Relaxed structures: Sr3NiAl3Ge2

One point defect at a time was put into Sr3NiAl3Ge2: Al vacancy; Ge vacancy; Al interstitial. The perfect cell has 27 atoms. Its lattice was held, and the atoms relaxed.

Sr3NiAl3Ge2 (P31m), relaxed in r2SCAN (our DFT code):
{"group": "P31m", "cell": {"a": 7.205, "c": 4.52}, "sites": [["Al", "3c", 0, 0.7779, 0.5], ["Ge", "2b", "1/3", "2/3", 0.5], ["Ni", "1a", 0, 0, 0.9999], ["Sr", "3c", 0, 0.4161, 0]]}

Sr3NiAl3Ge2 (started in P31m), relaxed in PBEsol (our DFT code):
{"group": "P-62m", "cell": {"a": 7.126, "c": 4.477}, "sites": [["Al", "3g", 0, 0.2244, 0.5], ["Ge", "2d", "1/3", "2/3", 0.5], ["Ni", "1a", 0, 0, 0], ["Sr", "3f", 0, 0.5845, 0]]}

Sr3NiAl3Ge2 (P31m), relaxed in r2SCAN+SOC (our DFT code):
{"group": "P31m", "cell": {"a": 7.206, "c": 4.518}, "sites": [["Al", "3c", 0, 0.222, 0.5], ["Ge", "2b", "1/3", "2/3", 0.5], ["Ni", "1a", 0, 0, 0.0001], ["Sr", "3c", 0, 0.5839, 0]]}

A neutral Al vacancy in Sr3NiAl3Ge2 (P31m), 27-atom cell, relaxed in r2SCAN (our DFT code):
26
Lattice="3.6026 -6.24 -4.5202 -7.2053 0 -4.5202 3.6026 6.24 -4.5202" pbc="T T T"
Ni 0.201 0 -13.173
Al 0.837 -1.547 -11.189
Al -1.373 0 -11.23
Al 0.837 1.547 -11.189
Sr -1.558 -2.619 -9.087
Sr -1.558 2.619 -9.087
Ni -0.034 0 -9.024
Sr 2.98 0 -9.043
Al 0.673 -1.392 -6.89
Al -1.737 0 -6.905
Al 0.673 1.392 -6.89
Ge 3.608 -2.183 -6.841
Ge -3.624 -1.977 -6.781
Ge -3.624 1.977 -6.781
Ge 3.608 2.183 -6.841
Ge -0.191 -3.991 -6.709
Ge -0.191 3.991 -6.709
Ni 0.239 0 -4.787
Sr 3.044 0 -4.707
Sr 2.114 -3.724 -4.59
Sr 2.114 3.724 -4.59
Sr -1.531 -2.397 -4.401
Sr -4.242 0 -4.354
Sr -1.531 2.397 -4.401
Al 0.94 -1.348 -2.304
Al 0.94 1.348 -2.304

A neutral Al vacancy in Sr3NiAl3Ge2 (P31m), 27-atom cell, relaxed in PBEsol (our DFT code):
26
Lattice="3.5632 -6.1716 -4.4773 -7.1264 0 -4.4773 3.5632 6.1716 -4.4773" pbc="T T T"
Ni 0.19 0 -13.135
Al -1.462 0 -11.152
Al 0.81 -1.501 -11.09
Al 0.81 1.501 -11.09
Sr -1.541 -2.584 -8.998
Ni -0.031 0 -8.966
Sr 2.96 0 -8.999
Sr -1.541 2.584 -8.998
Ge 3.555 -2.108 -6.773
Al 0.727 -1.387 -6.827
Al -1.682 0 -6.835
Al 0.727 1.387 -6.827
Ge 3.555 2.108 -6.773
Ge -0.171 -3.94 -6.652
Ge -3.579 -1.976 -6.703
Ge -3.579 1.976 -6.703
Ge -0.171 3.94 -6.652
Ni 0.237 0 -4.709
Sr 3.002 0 -4.6
Sr 2.089 -3.668 -4.532
Sr 2.089 3.668 -4.532
Sr -1.502 -2.368 -4.365
Sr -1.502 2.368 -4.365
Sr -4.18 0 -4.321
Al 0.892 -1.334 -2.247
Al 0.892 1.334 -2.247

A neutral Al vacancy in Sr3NiAl3Ge2 (P31m), 27-atom cell, relaxed in r2SCAN+SOC (our DFT code):
26
Lattice="3.6031 -6.2408 -4.518 -7.2063 0 -4.518 3.6031 6.2408 -4.518" pbc="T T T"
Ni 0.2 0 -13.158
Al 0.839 -1.551 -11.178
Al -1.366 0 -11.214
Al 0.839 1.551 -11.178
Sr -1.56 -2.624 -9.086
Sr -1.56 2.624 -9.086
Ni -0.037 0 -9.011
Sr 2.974 0 -9.033
Al 0.671 -1.394 -6.879
Al -1.737 0 -6.906
Al 0.671 1.394 -6.879
Ge 3.607 -2.188 -6.837
Ge -3.623 -1.979 -6.784
Ge -3.623 1.979 -6.784
Ge 3.607 2.188 -6.837
Ge -0.196 -3.992 -6.705
Ge -0.196 3.992 -6.705
Ni 0.247 0 -4.762
Sr 3.05 0 -4.713
Sr 2.114 -3.734 -4.591
Sr 2.114 3.734 -4.591
Sr -1.532 -2.395 -4.398
Sr -4.241 0 -4.355
Sr -1.532 2.395 -4.398
Al 0.943 -1.347 -2.325
Al 0.943 1.347 -2.325

A neutral Al vacancy in Sr3NiAl3Ge2 (P31m), 27-atom cell, relaxed in rev-vdW-DF2 (CP2K):
26
Lattice="3.636 -6.2978 -4.5255 -7.2721 0 -4.5255 3.636 6.2978 -4.5255" pbc="T T T"
Ni 0.169 0 -13.104
Al 0.84 -1.562 -11.208
Al -1.415 0 -11.196
Al 0.84 1.562 -11.208
Sr -1.549 -2.635 -9.103
Sr -1.549 2.635 -9.103
Sr 2.944 0 -9.043
Ni -0.075 0 -8.919
Ge 3.66 -2.195 -6.864
Al -1.749 0 -6.931
Ge 3.66 2.195 -6.864
Ge -3.661 -2.02 -6.815
Al 0.686 -1.404 -6.834
Al 0.686 1.404 -6.834
Ge -3.661 2.02 -6.815
Ge -0.184 -4.067 -6.728
Ge -0.184 4.067 -6.728
Sr 3.078 0 -4.721
Sr 2.163 -3.823 -4.633
Ni 0.272 0 -4.649
Sr 2.163 3.823 -4.633
Sr -1.538 -2.402 -4.418
Sr -4.312 0 -4.419
Sr -1.538 2.402 -4.418
Al 0.942 -1.362 -2.417
Al 0.942 1.362 -2.417

A neutral Ge vacancy in Sr3NiAl3Ge2 (P31m), 27-atom cell, relaxed in r2SCAN (our DFT code):
{"group": "R3", "cell": {"a": 12.48, "c": 13.561}, "sites": [["Al", "9b", 0.0519, 0.5924, 0.8299], ["Al", "9b", 0.0688, 0.8174, 0.8388], ["Al", "9b", 0.0796, 0.585, 0.1655], ["Ge", "3a", 0, 0, 0.4923], ["Ge", "3a", 0, 0, 0.8426], ["Ge", "9b", 0.0055, 0.3465, 0.1668], ["Ni", "9b", 0.0009, 0.6691, 0.998], ["Sr", "9b", 0.1923, 0.058, 0.6683], ["Sr", "9b", 0.1923, 0.4698, 0.6771], ["Sr", "9b", 0.1939, 0.4727, 0.9884]]}

A neutral Ge vacancy in Sr3NiAl3Ge2 (P31m), 27-atom cell, relaxed in PBEsol (our DFT code):
{"group": "R3", "cell": {"a": 12.343, "c": 13.432}, "sites": [["Al", "9b", 0.0541, 0.5896, 0.1639], ["Al", "9b", 0.0701, 0.8177, 0.1713], ["Al", "9b", 0.0796, 0.5858, 0.4985], ["Ge", "3a", 0, 0, 0.1752], ["Ge", "3a", 0, 0, 0.8264], ["Ge", "9b", 0.0053, 0.3448, 0.5], ["Ni", "9b", 0.0006, 0.666, 0.999], ["Sr", "9b", 0.1921, 0.0574, 0.0018], ["Sr", "9b", 0.1933, 0.0549, 0.6554], ["Sr", "9b", 0.1935, 0.4704, 0.0097]]}

A neutral Ge vacancy in Sr3NiAl3Ge2 (P31m), 27-atom cell, relaxed in r2SCAN+SOC (our DFT code):
{"group": "R3", "cell": {"a": 12.482, "c": 13.554}, "sites": [["Al", "9b", 0.0518, 0.5926, 0.1631], ["Al", "9b", 0.0688, 0.8175, 0.1722], ["Al", "9b", 0.0795, 0.585, 0.4991], ["Ge", "3a", 0, 0, 0.176], ["Ge", "3a", 0, 0, 0.8255], ["Ge", "9b", 0.0055, 0.3467, 0.5001], ["Ni", "9b", 0.0008, 0.6693, 0.331], ["Sr", "9b", 0.1922, 0.4698, 0.0106], ["Sr", "9b", 0.1923, 0.0581, 0.0017], ["Sr", "9b", 0.1939, 0.4726, 0.3217]]}

A neutral Ge vacancy in Sr3NiAl3Ge2 (P31m), 27-atom cell, relaxed in rev-vdW-DF2 (CP2K):
{"group": "R3", "cell": {"a": 12.596, "c": 13.577}, "sites": [["Al", "9b", 0.0545, 0.5922, 0.8317], ["Al", "9b", 0.0672, 0.8161, 0.8379], ["Al", "9b", 0.0795, 0.8258, 0.4959], ["Ge", "3a", 0, 0, 0.4909], ["Ge", "3a", 0, 0, 0.8423], ["Ge", "9b", 0.0055, 0.3478, 0.166], ["Ni", "9b", 0.0006, 0.6669, 0.0036], ["Sr", "9b", 0.1923, 0.0587, 0.6672], ["Sr", "9b", 0.1942, 0.469, 0.6778], ["Sr", "9b", 0.1951, 0.0569, 0.32]]}

A neutral Al interstitial in Sr3NiAl3Ge2 (P31m), 27-atom cell, relaxed in r2SCAN (our DFT code):
{"group": "R3m", "cell": {"a": 12.48, "c": 13.561}, "sites": [["Al", "3a", 0, 0, 0.5394], ["Al", "9b", 0.0731, 0.1461, 0.1709], ["Al", "9b", 0.0756, 0.1512, 0.8501], ["Al", "9b", 0.1064, 0.2128, 0.4761], ["Ge", "18c", 0.0026, 0.3206, 0.8328], ["Ni", "3a", 0, 0, 0.0159], ["Ni", "3a", 0, 0, 0.3269], ["Ni", "3a", 0, 0, 0.7199], ["Sr", "9b", 0.1941, 0.3881, 0.0057], ["Sr", "9b", 0.1965, 0.3929, 0.6731], ["Sr", "9b", 0.2059, 0.4117, 0.316]]}

A neutral Al interstitial in Sr3NiAl3Ge2 (P31m), 27-atom cell, relaxed in PBEsol (our DFT code):
{"group": "R3m", "cell": {"a": 12.343, "c": 13.432}, "sites": [["Al", "3a", 0, 0, 0.5435], ["Al", "9b", 0.0747, 0.1494, 0.1624], ["Al", "9b", 0.0769, 0.1537, 0.8441], ["Al", "9b", 0.1022, 0.2044, 0.4611], ["Ge", "18c", 0.0027, 0.3238, 0.824], ["Ni", "3a", 0, 0, 0.0086], ["Ni", "3a", 0, 0, 0.3305], ["Ni", "3a", 0, 0, 0.7177], ["Sr", "9b", 0.1932, 0.3864, 0.9957], ["Sr", "9b", 0.1945, 0.3889, 0.6624], ["Sr", "9b", 0.2056, 0.4112, 0.3099]]}

A neutral Al interstitial in Sr3NiAl3Ge2 (P31m), 27-atom cell, relaxed in r2SCAN+SOC (our DFT code):
{"group": "R3m", "cell": {"a": 12.482, "c": 13.554}, "sites": [["Al", "3a", 0, 0, 0.5324], ["Al", "9b", 0.0731, 0.1461, 0.1634], ["Al", "9b", 0.0756, 0.1513, 0.8418], ["Al", "9b", 0.106, 0.212, 0.4674], ["Ge", "18c", 0.0024, 0.3206, 0.8247], ["Ni", "3a", 0, 0, 0.0082], ["Ni", "3a", 0, 0, 0.3202], ["Ni", "3a", 0, 0, 0.712], ["Sr", "9b", 0.1938, 0.3877, 0.9976], ["Sr", "9b", 0.1963, 0.3927, 0.6649], ["Sr", "9b", 0.2058, 0.4115, 0.308]]}

A neutral Al interstitial in Sr3NiAl3Ge2 (P31m), 27-atom cell, relaxed in rev-vdW-DF2 (CP2K):
{"group": "R3m", "cell": {"a": 12.596, "c": 13.577}, "sites": [["Al", "3a", 0, 0, 0.5464], ["Al", "9b", 0.0735, 0.147, 0.1725], ["Al", "9b", 0.0764, 0.1527, 0.8496], ["Al", "9b", 0.1033, 0.2066, 0.4713], ["Ge", "18c", 0.0017, 0.3216, 0.8314], ["Ni", "3a", 0, 0, 0.0232], ["Ni", "3a", 0, 0, 0.3373], ["Ni", "3a", 0, 0, 0.7241], ["Sr", "9b", 0.1941, 0.3882, 0.0039], ["Sr", "9b", 0.1972, 0.3943, 0.6713], ["Sr", "9b", 0.2065, 0.413, 0.3165]]}
